Relaxed structures: SnGeO4

The amount of P in SnGeO4 was varied, by putting it in place of one O atom (next to 2 Ge and 1 Sn) in cells of 24 and 12 atoms. In each cell the atoms and the lattice relaxed.

P substituting for O (next to 2 Ge and 1 Sn) in SnGeO4 (P21/c), 6.25% P, relaxed in PBE (VASP) (doubtful):
24
Lattice="-4.4988 -0.1812 4.8322 4.9582 -5.3169 0.6494 5.052 5.4016 0.3732" pbc="T T T"
Sn 2.897 -2.795 0.408
P 4.337 2.372 0.791
Ge 0.462 0.283 0.965
O 3.655 -0.723 1.146
O 4.713 -3.243 1.604
O 1.225 -1.164 1.837
O 8.809 -0.287 1.763
O 1.746 1.374 2.086
O 1.769 -3.691 2.207
O 6.197 -1.322 2.562
Ge 0.27 2.593 2.716
Sn 2.971 -0.073 3.003
Ge 5.227 2.739 3.014
O -0.492 0.755 3.22
Sn 7.613 -0.04 3.444
O 3.606 -1.889 3.743
O 3.578 3.633 3.67
O 4.385 1.213 3.824
O 0.795 -1.962 4.306
O -3.068 0.576 4.3
O 0.834 2.877 4.531
Ge 0.209 -0.019 4.801
O 2.017 0.205 4.805
Sn 2.381 -2.569 5.512
